Relaxed structures: TiNi2Al5

In TiNi2Al5, every Ni atom was replaced by Ru or Rh. Each began in the structure of TiNi2Al5, and the atoms and the lattice relaxed within its symmetry.

TiNi2Al5 (Cm), unstable to distortion according to a learned potential, relaxed in PBEsol:
{"group": "Cm", "cell": {"a": 18.439, "b": 2.847, "c": 4.282, "beta": 98.0}, "sites": [["Al", "2a", 0.0033, 0.5, 0.5804], ["Al", "2a", 0.0974, 0.5, 0.1298], ["Al", "2a", 0.2326, 0, 0.2089], ["Al", "2a", 0.2751, 0.5, 0.7369], ["Al", "2a", 0.3765, 0.5, 0.3062], ["Ni", "2a", 0.3846, 0, 0.8079], ["Ni", "2a", 0.492, 0.5, 0.0779], ["Ti", "2a", 0.1385, 0, 0.652]]}

TiNi2Al5 (Cm), unstable to distortion according to a learned potential, relaxed in r2SCAN+rVV10:
{"group": "Cm", "cell": {"a": 18.372, "b": 2.847, "c": 4.286, "beta": 98.1}, "sites": [["Al", "2a", 0.0027, 0.5, 0.5788], ["Al", "2a", 0.0976, 0.5, 0.1292], ["Al", "2a", 0.2336, 0, 0.2096], ["Al", "2a", 0.2751, 0.5, 0.7371], ["Al", "2a", 0.3762, 0.5, 0.3071], ["Ni", "2a", 0.3844, 0, 0.8093], ["Ni", "2a", 0.4923, 0.5, 0.0776], ["Ti", "2a", 0.138, 0, 0.6514]]}

TiNi2Al5 (Cm), unstable to distortion according to a learned potential, relaxed in HSE06:
{"group": "Cm", "cell": {"a": 18.45, "b": 2.877, "c": 4.26, "beta": 97.6}, "sites": [["Al", "2a", 0.1223, 0, 0.6953], ["Al", "2a", 0.2247, 0, 0.2653], ["Al", "2a", 0.2672, 0.5, 0.7928], ["Al", "2a", 0.4033, 0, 0.8685], ["Al", "2a", 0.4969, 0, 0.4172], ["Ni", "2a", 0.0069, 0, 0.9201], ["Ni", "2a", 0.1166, 0.5, 0.1933], ["Ti", "2a", 0.3621, 0.5, 0.3475]]}

TiNi2Al5 (Cm), unstable to distortion according to a learned potential, relaxed in HSE12s:
{"group": "Cm", "cell": {"a": 18.383, "b": 2.877, "c": 4.253, "beta": 97.52}, "sites": [["Al", "2a", 0.0029, 0.5, 0.5831], ["Al", "2a", 0.0965, 0.5, 0.1322], ["Al", "2a", 0.233, 0, 0.2075], ["Al", "2a", 0.2755, 0.5, 0.7345], ["Al", "2a", 0.3778, 0.5, 0.3034], ["Ni", "2a", 0.3832, 0, 0.8062], ["Ni", "2a", 0.4933, 0.5, 0.0799], ["Ti", "2a", 0.1378, 0, 0.6531]]}

TiRu2Al5 (Cm), relaxed in PBEsol:
{"group": "Cm", "cell": {"a": 19.201, "b": 2.883, "c": 4.337, "beta": 98.29}, "sites": [["Al", "2a", 0.0062, 0.5, 0.5817], ["Al", "2a", 0.101, 0.5, 0.1233], ["Al", "2a", 0.2307, 0, 0.2131], ["Al", "2a", 0.2723, 0.5, 0.743], ["Al", "2a", 0.3736, 0.5, 0.3071], ["Ru", "2a", 0.3849, 0, 0.8051], ["Ru", "2a", 0.4921, 0.5, 0.0828], ["Ti", "2a", 0.1391, 0, 0.6438]]}

TiRu2Al5 (Cm), relaxed in r2SCAN+rVV10:
{"group": "Cm", "cell": {"a": 19.125, "b": 2.895, "c": 4.329, "beta": 98.32}, "sites": [["Al", "2a", 0.1271, 0, 0.6927], ["Al", "2a", 0.228, 0, 0.2554], ["Al", "2a", 0.2679, 0.5, 0.7839], ["Al", "2a", 0.3985, 0, 0.8756], ["Al", "2a", 0.4941, 0, 0.4219], ["Ru", "2a", 0.0074, 0, 0.9208], ["Ru", "2a", 0.1155, 0.5, 0.195], ["Ti", "2a", 0.3614, 0.5, 0.3547]]}

TiRu2Al5 (Cm), relaxed in HSE06:
{"group": "Cm", "cell": {"a": 19.353, "b": 2.901, "c": 4.286, "beta": 98.0}, "sites": [["Al", "2a", 0.006, 0.5, 0.5786], ["Al", "2a", 0.0993, 0.5, 0.1256], ["Al", "2a", 0.2298, 0, 0.2129], ["Al", "2a", 0.2736, 0.5, 0.7425], ["Al", "2a", 0.3754, 0.5, 0.3098], ["Ru", "2a", 0.385, 0, 0.8059], ["Ru", "2a", 0.4922, 0.5, 0.0786], ["Ti", "2a", 0.1387, 0, 0.646]]}

TiRu2Al5 (Cm), relaxed in HSE12s:
{"group": "Cm", "cell": {"a": 19.262, "b": 2.894, "c": 4.286, "beta": 97.72}, "sites": [["Al", "2a", 0.0056, 0.5, 0.5799], ["Al", "2a", 0.0992, 0.5, 0.1259], ["Al", "2a", 0.23, 0, 0.2103], ["Al", "2a", 0.2739, 0.5, 0.7401], ["Al", "2a", 0.3753, 0.5, 0.3105], ["Ru", "2a", 0.3852, 0, 0.8066], ["Ru", "2a", 0.4923, 0.5, 0.0816], ["Ti", "2a", 0.1385, 0, 0.6451]]}

TiRh2Al5 (Cm), relaxed in PBEsol:
{"group": "Cm", "cell": {"a": 18.357, "b": 2.939, "c": 4.374, "beta": 92.89}, "sites": [["Al", "2a", 0.1202, 0, 0.6587], ["Al", "2a", 0.2362, 0, 0.3211], ["Al", "2a", 0.2591, 0.5, 0.8308], ["Al", "2a", 0.3926, 0, 0.8804], ["Al", "2a", 0.4984, 0, 0.3868], ["Rh", "2a", 0.0007, 0, 0.8876], ["Rh", "2a", 0.1296, 0.5, 0.1565], ["Ti", "2a", 0.3633, 0.5, 0.3781]]}

TiRh2Al5 (Cm), relaxed in r2SCAN+rVV10:
{"group": "Cm", "cell": {"a": 18.301, "b": 2.942, "c": 4.382, "beta": 92.78}, "sites": [["Al", "2a", 0.1202, 0, 0.6588], ["Al", "2a", 0.2364, 0, 0.32], ["Al", "2a", 0.2584, 0.5, 0.829], ["Al", "2a", 0.3921, 0, 0.8803], ["Al", "2a", 0.499, 0, 0.3885], ["Rh", "2a", 0.0001, 0, 0.8887], ["Rh", "2a", 0.1301, 0.5, 0.1566], ["Ti", "2a", 0.3638, 0.5, 0.3782]]}

TiRh2Al5 (Cm), relaxed in HSE06:
{"group": "Cm", "cell": {"a": 18.389, "b": 2.948, "c": 4.373, "beta": 91.85}, "sites": [["Al", "2a", 0.1188, 0, 0.6581], ["Al", "2a", 0.2359, 0, 0.3224], ["Al", "2a", 0.2587, 0.5, 0.8312], ["Al", "2a", 0.3929, 0, 0.8807], ["Al", "2a", 0.4991, 0, 0.3844], ["Rh", "2a", 0.1318, 0.5, 0.154], ["Rh", "2a", 0.4996, 0.5, 0.8877], ["Ti", "2a", 0.3633, 0.5, 0.3814]]}

TiRh2Al5 (Cm), relaxed in HSE12s:
{"group": "Cm", "cell": {"a": 18.355, "b": 2.94, "c": 4.368, "beta": 91.85}, "sites": [["Al", "2a", 0.1189, 0, 0.6614], ["Al", "2a", 0.2355, 0, 0.3217], ["Al", "2a", 0.2589, 0.5, 0.8308], ["Al", "2a", 0.3931, 0, 0.8792], ["Al", "2a", 0.4994, 0, 0.3836], ["Rh", "2a", 0.1315, 0.5, 0.1565], ["Rh", "2a", 0.4994, 0.5, 0.8869], ["Ti", "2a", 0.3634, 0.5, 0.3799]]}

TiRh2Al5 (Cm), held on the lattice of TiNi2Al5, relaxed in r2SCAN:
{"group": "Cm", "cell": {"a": 18.408, "b": 2.853, "c": 4.291, "beta": 98.07}, "sites": [["Al", "2a", 0.0035, 0.5, 0.5985], ["Al", "2a", 0.106, 0.5, 0.1273], ["Al", "2a", 0.2355, 0, 0.2052], ["Al", "2a", 0.2675, 0.5, 0.7268], ["Al", "2a", 0.3739, 0.5, 0.2987], ["Rh", "2a", 0.3784, 0, 0.7936], ["Rh", "2a", 0.498, 0.5, 0.1079], ["Ti", "2a", 0.1372, 0, 0.642]]}

TiRh2Al5 (Cm), held on the lattice of TiNi2Al5, relaxed in PBEsol:
{"group": "Cm", "cell": {"a": 18.437, "b": 2.847, "c": 4.282, "beta": 98.0}, "sites": [["Al", "2a", 0.1261, 0, 0.7009], ["Al", "2a", 0.2323, 0, 0.274], ["Al", "2a", 0.2656, 0.5, 0.7965], ["Al", "2a", 0.3945, 0, 0.8733], ["Al", "2a", 0.4957, 0, 0.4], ["Rh", "2a", 0.0027, 0, 0.8914], ["Rh", "2a", 0.1209, 0.5, 0.2052], ["Ti", "2a", 0.3623, 0.5, 0.3587]]}

TiRh2Al5 (Cm), held on the lattice of TiNi2Al5, relaxed in r2SCAN+rVV10:
{"group": "Cm", "cell": {"a": 18.371, "b": 2.847, "c": 4.285, "beta": 98.1}, "sites": [["Al", "2a", 0.1261, 0, 0.7011], ["Al", "2a", 0.2326, 0, 0.273], ["Al", "2a", 0.2643, 0.5, 0.7944], ["Al", "2a", 0.3939, 0, 0.8729], ["Al", "2a", 0.4965, 0, 0.4018], ["Rh", "2a", 0.0021, 0, 0.8926], ["Rh", "2a", 0.1215, 0.5, 0.2061], ["Ti", "2a", 0.3629, 0.5, 0.3581]]}

TiRh2Al5 (Cm), held on the lattice of TiNi2Al5, relaxed in HSE06:
{"group": "Cm", "cell": {"a": 18.451, "b": 2.875, "c": 4.262, "beta": 97.58}, "sites": [["Al", "2a", 0.0035, 0.5, 0.6003], ["Al", "2a", 0.1047, 0.5, 0.1287], ["Al", "2a", 0.2346, 0, 0.1991], ["Al", "2a", 0.2683, 0.5, 0.7213], ["Al", "2a", 0.3756, 0.5, 0.3029], ["Rh", "2a", 0.3778, 0, 0.7974], ["Rh", "2a", 0.4982, 0.5, 0.109], ["Ti", "2a", 0.1374, 0, 0.6413]]}

TiRh2Al5 (Cm), held on the lattice of TiNi2Al5, relaxed in HSE12s:
{"group": "Cm", "cell": {"a": 18.383, "b": 2.877, "c": 4.253, "beta": 97.53}, "sites": [["Al", "2a", 0.0031, 0.5, 0.6009], ["Al", "2a", 0.1046, 0.5, 0.1291], ["Al", "2a", 0.2349, 0, 0.1985], ["Al", "2a", 0.2684, 0.5, 0.7201], ["Al", "2a", 0.3757, 0.5, 0.3025], ["Rh", "2a", 0.3775, 0, 0.7972], ["Rh", "2a", 0.4985, 0.5, 0.1103], ["Ti", "2a", 0.1372, 0, 0.6415]]}
